Relaxed structures: CuZnGaSe3

In CuZnGaSe3, every Ga atom was replaced by Al, Sc or In. Each began in the structure of CuZnGaSe3, and the atoms and the lattice relaxed within its symmetry.

CuZnGaSe3 (Cm), relaxed in r2SCAN (VASP):
{"group": "Cm", "cell": {"a": 6.893, "b": 11.956, "c": 6.875, "beta": 109.4}, "sites": [["Cu", "4b", 0.3379, 0.3324, 0.0118], ["Ga", "4b", 0.3312, 0.1682, 0.4828], ["Se", "2a", 0.2155, 0, 0.6316], ["Se", "2a", 0.2167, 0.5, 0.1154], ["Se", "4b", 0.2046, 0.1684, 0.1182], ["Se", "4b", 0.2122, 0.3307, 0.6351], ["Zn", "2a", 0.3254, 0.5, 0.4793], ["Zn", "2a", 0.354, 0, 0.0315]]}

CuZnGaSe3 (Cm), relaxed in PBEsol (VASP):
{"group": "Cm", "cell": {"a": 6.864, "b": 11.897, "c": 6.837, "beta": 109.47}, "sites": [["Cu", "4b", 0.3349, 0.3324, 0.9879], ["Ga", "4b", 0.3415, 0.1682, 0.5175], ["Se", "2a", 0.4552, 0.5, 0.8854], ["Se", "2a", 0.4583, 0, 0.3671], ["Se", "4b", 0.459, 0.3314, 0.3621], ["Se", "4b", 0.4699, 0.169, 0.885], ["Zn", "2a", 0.319, 0, 0.9693], ["Zn", "2a", 0.3474, 0.5, 0.5195]]}

CuZnAlSe3 (Cm), relaxed in r2SCAN (VASP):
{"group": "Cm", "cell": {"a": 6.88, "b": 11.939, "c": 6.856, "beta": 109.48}, "sites": [["Al", "4b", 0.3312, 0.1679, 0.4835], ["Cu", "4b", 0.3379, 0.3318, 0.0138], ["Se", "2a", 0.2168, 0.5, 0.113], ["Se", "2a", 0.2187, 0, 0.629], ["Se", "4b", 0.2059, 0.1678, 0.1218], ["Se", "4b", 0.2091, 0.3289, 0.6307], ["Zn", "2a", 0.3248, 0.5, 0.4772], ["Zn", "2a", 0.355, 0, 0.0348]]}

CuZnAlSe3 (Cm), relaxed in PBEsol (VASP):
{"group": "Cm", "cell": {"a": 6.855, "b": 11.892, "c": 6.82, "beta": 109.56}, "sites": [["Al", "4b", 0.3314, 0.1681, 0.4829], ["Cu", "4b", 0.3382, 0.3318, 0.015], ["Se", "2a", 0.217, 0, 0.6302], ["Se", "2a", 0.2175, 0.5, 0.1121], ["Se", "4b", 0.2038, 0.1683, 0.1176], ["Se", "4b", 0.2116, 0.3301, 0.6345], ["Zn", "2a", 0.3243, 0.5, 0.4781], ["Zn", "2a", 0.3546, 0, 0.033]]}

CuZnScSe3 (Cm), relaxed in r2SCAN (VASP):
{"group": "Cm", "cell": {"a": 7.088, "b": 12.304, "c": 7.022, "beta": 111.24}, "sites": [["Cu", "4b", 0.35, 0.3358, 0.0276], ["Sc", "4b", 0.3234, 0.1704, 0.4843], ["Se", "2a", 0.1976, 0, 0.6282], ["Se", "2a", 0.217, 0.5, 0.1174], ["Se", "4b", 0.2105, 0.1679, 0.1011], ["Se", "4b", 0.2158, 0.3405, 0.6406], ["Zn", "2a", 0.3155, 0.5, 0.4794], ["Zn", "2a", 0.3539, 0, 0.0214]]}

CuZnScSe3 (Cm), relaxed in PBEsol (VASP):
{"group": "Cm", "cell": {"a": 6.997, "b": 12.21, "c": 7.007, "beta": 112.32}, "sites": [["Cu", "4b", 0.3131, 0.337, 0.9686], ["Sc", "4b", 0.364, 0.1718, 0.5224], ["Se", "2a", 0.4446, 0.5, 0.8773], ["Se", "2a", 0.4776, 0, 0.3723], ["Se", "4b", 0.4536, 0.1687, 0.9039], ["Se", "4b", 0.4647, 0.3407, 0.3547], ["Zn", "2a", 0.3121, 0, 0.9824], ["Zn", "2a", 0.3655, 0.5, 0.5155]]}

CuZnInSe3 (Cm), relaxed in r2SCAN (VASP):
{"group": "Cm", "cell": {"a": 7.067, "b": 12.209, "c": 7.075, "beta": 109.48}, "sites": [["Cu", "4b", 0.3405, 0.336, 0.0198], ["In", "4b", 0.332, 0.1693, 0.4804], ["Se", "2a", 0.2011, 0, 0.6377], ["Se", "2a", 0.2132, 0.5, 0.1204], ["Se", "4b", 0.1996, 0.1689, 0.0979], ["Se", "4b", 0.225, 0.3405, 0.6471], ["Zn", "2a", 0.3229, 0.5, 0.4777], ["Zn", "2a", 0.3521, 0, 0.0272]]}

CuZnInSe3 (Cm), relaxed in PBEsol (VASP):
{"group": "Cm", "cell": {"a": 7.023, "b": 12.133, "c": 7.028, "beta": 109.47}, "sites": [["Cu", "4b", 0.3405, 0.3357, 0.019], ["In", "4b", 0.3319, 0.1693, 0.4805], ["Se", "2a", 0.2, 0, 0.6395], ["Se", "2a", 0.2146, 0.5, 0.1188], ["Se", "4b", 0.1981, 0.1696, 0.0952], ["Se", "4b", 0.2265, 0.3412, 0.6503], ["Zn", "2a", 0.3223, 0.5, 0.4776], ["Zn", "2a", 0.3526, 0, 0.0275]]}

CuZnInSe3 (Cm), held on the lattice of CuZnGaSe3, relaxed in r2SCAN (VASP):
{"group": "Cm", "cell": {"a": 6.893, "b": 11.956, "c": 6.875, "beta": 109.39}, "sites": [["Cu", "4b", 0.341, 0.3355, 0.0217], ["In", "4b", 0.3309, 0.1696, 0.4796], ["Se", "2a", 0.2001, 0, 0.6394], ["Se", "2a", 0.2151, 0.5, 0.1197], ["Se", "4b", 0.1987, 0.1686, 0.0931], ["Se", "4b", 0.2255, 0.3412, 0.6498], ["Zn", "2a", 0.3224, 0.5, 0.4797], ["Zn", "2a", 0.3536, 0, 0.0263]]}

CuZnInSe3 (Cm), held on the lattice of CuZnGaSe3, relaxed in PBEsol (VASP):
{"group": "Cm", "cell": {"a": 6.864, "b": 11.897, "c": 6.837, "beta": 109.47}, "sites": [["Cu", "4b", 0.3409, 0.3352, 0.0219], ["In", "4b", 0.3309, 0.1696, 0.4793], ["Se", "2a", 0.1998, 0, 0.6411], ["Se", "2a", 0.2161, 0.5, 0.1181], ["Se", "4b", 0.1968, 0.1691, 0.0902], ["Se", "4b", 0.2268, 0.3417, 0.6521], ["Zn", "2a", 0.3226, 0.5, 0.4796], ["Zn", "2a", 0.3543, 0, 0.0279]]}
